Relaxed structures: VRu

In VRu, one V atom in 16 was replaced by Ge, As or Re. All runs used one cell of 32 atoms, in which the atoms and the lattice relaxed.

VRu (Pm-3m), relaxed in r2SCAN+D3(BJ)-ATM:
{"group": "Pm-3m", "cell": {"a": 2.98}, "sites": [["Ru", "1b", 0.5, 0.5, 0.5], ["V", "1a", 0, 0, 0]]}

Ge substituting for V in VRu (Pm-3m), 1 in 16, spin-polarized, relaxed in r2SCAN (doubtful):
{"group": "Fm-3m", "cell": {"a": 11.978}, "sites": [["Ge", "4a", 0, 0, 0], ["Ru", "32f", 0.1236, 0.1236, 0.1236], ["Ru", "32f", 0.1242, 0.1242, 0.3758], ["V", "4b", 0, 0, 0.5], ["V", "8c", 0.25, 0.25, 0.25], ["V", "24d", 0, 0.25, 0.25], ["V", "24e", 0, 0, 0.2518]]}

Ge substituting for V in VRu (Pm-3m), 1 in 16, spin-polarized, relaxed in PBEsol:
{"group": "Fm-3m", "cell": {"a": 11.887}, "sites": [["Ge", "4a", 0, 0, 0], ["Ru", "32f", 0.1228, 0.1228, 0.1228], ["Ru", "32f", 0.1261, 0.1261, 0.3739], ["V", "4b", 0, 0, 0.5], ["V", "8c", 0.25, 0.25, 0.25], ["V", "24d", 0, 0.25, 0.25], ["V", "24e", 0, 0, 0.2557]]}

Ge substituting for V in VRu (Pm-3m), 1 in 16, spin-polarized, relaxed in r2SCAN+D3(BJ)-ATM (doubtful):
{"group": "Fm-3m", "cell": {"a": 11.954}, "sites": [["Ge", "4a", 0, 0, 0], ["Ru", "32f", 0.1236, 0.1236, 0.1236], ["Ru", "32f", 0.1243, 0.1243, 0.3757], ["V", "4b", 0, 0, 0.5], ["V", "8c", 0.25, 0.25, 0.25], ["V", "24d", 0, 0.25, 0.25], ["V", "24e", 0, 0, 0.2518]]}

As substituting for V in VRu (Pm-3m), 1 in 16, spin-polarized, relaxed in r2SCAN:
{"group": "Fm-3m", "cell": {"a": 11.979}, "sites": [["As", "4a", 0, 0, 0], ["Ru", "32f", 0.1225, 0.1225, 0.1225], ["Ru", "32f", 0.1268, 0.1268, 0.3732], ["V", "4b", 0, 0, 0.5], ["V", "8c", 0.25, 0.25, 0.25], ["V", "24d", 0, 0.25, 0.25], ["V", "24e", 0, 0, 0.2576]]}

As substituting for V in VRu (Pm-3m), 1 in 16, spin-polarized, relaxed in PBEsol:
{"group": "Fm-3m", "cell": {"a": 11.891}, "sites": [["As", "4a", 0, 0, 0], ["Ru", "32f", 0.1214, 0.1214, 0.1214], ["Ru", "32f", 0.1268, 0.1268, 0.3732], ["V", "4b", 0, 0, 0.5], ["V", "8c", 0.25, 0.25, 0.25], ["V", "24d", 0, 0.25, 0.25], ["V", "24e", 0, 0, 0.2588]]}

As substituting for V in VRu (Pm-3m), 1 in 16, spin-polarized, relaxed in r2SCAN+D3(BJ)-ATM:
{"group": "Fm-3m", "cell": {"a": 11.954}, "sites": [["As", "4a", 0, 0, 0], ["Ru", "32f", 0.1225, 0.1225, 0.1225], ["Ru", "32f", 0.1268, 0.1268, 0.3732], ["V", "4b", 0, 0, 0.5], ["V", "8c", 0.25, 0.25, 0.25], ["V", "24d", 0, 0.25, 0.25], ["V", "24e", 0, 0, 0.2577]]}

Re substituting for V in VRu (Pm-3m), 1 in 16, relaxed in r2SCAN:
{"group": "Fm-3m", "cell": {"a": 11.98}, "sites": [["Re", "4a", 0, 0, 0], ["Ru", "32f", 0.1222, 0.1222, 0.3778], ["Ru", "32f", 0.1327, 0.1327, 0.1327], ["V", "4b", 0, 0, 0.5], ["V", "8c", 0.25, 0.25, 0.25], ["V", "24d", 0, 0.25, 0.25], ["V", "24e", 0, 0, 0.2351]]}

Re substituting for V in VRu (Pm-3m), 1 in 16, relaxed in PBEsol:
{"group": "Fm-3m", "cell": {"a": 11.915}, "sites": [["Re", "4a", 0, 0, 0], ["Ru", "32f", 0.1219, 0.1219, 0.3781], ["Ru", "32f", 0.1321, 0.1321, 0.1321], ["V", "4b", 0, 0, 0.5], ["V", "8c", 0.25, 0.25, 0.25], ["V", "24d", 0, 0.25, 0.25], ["V", "24e", 0, 0, 0.2363]]}

Re substituting for V in VRu (Pm-3m), 1 in 16, relaxed in r2SCAN+D3(BJ)-ATM:
{"group": "Fm-3m", "cell": {"a": 11.956}, "sites": [["Re", "4a", 0, 0, 0], ["Ru", "32f", 0.1222, 0.1222, 0.3778], ["Ru", "32f", 0.1326, 0.1326, 0.1326], ["V", "4b", 0, 0, 0.5], ["V", "8c", 0.25, 0.25, 0.25], ["V", "24d", 0, 0.25, 0.25], ["V", "24e", 0, 0, 0.2353]]}

Re substituting for V in VRu (Pm-3m), 1 in 16, relaxed in HSE06 (doubtful: the result may have an error that comes from the set-up or the analysis):
{"group": "Fm-3m", "cell": {"a": 11.936}, "sites": [["Re", "4a", 0, 0, 0], ["Ru", "32f", 0.1235, 0.1235, 0.3765], ["Ru", "32f", 0.1343, 0.1343, 0.1343], ["V", "4b", 0, 0, 0.5], ["V", "8c", 0.25, 0.25, 0.25], ["V", "24d", 0, 0.25, 0.25], ["V", "24e", 0, 0, 0.2301]]}
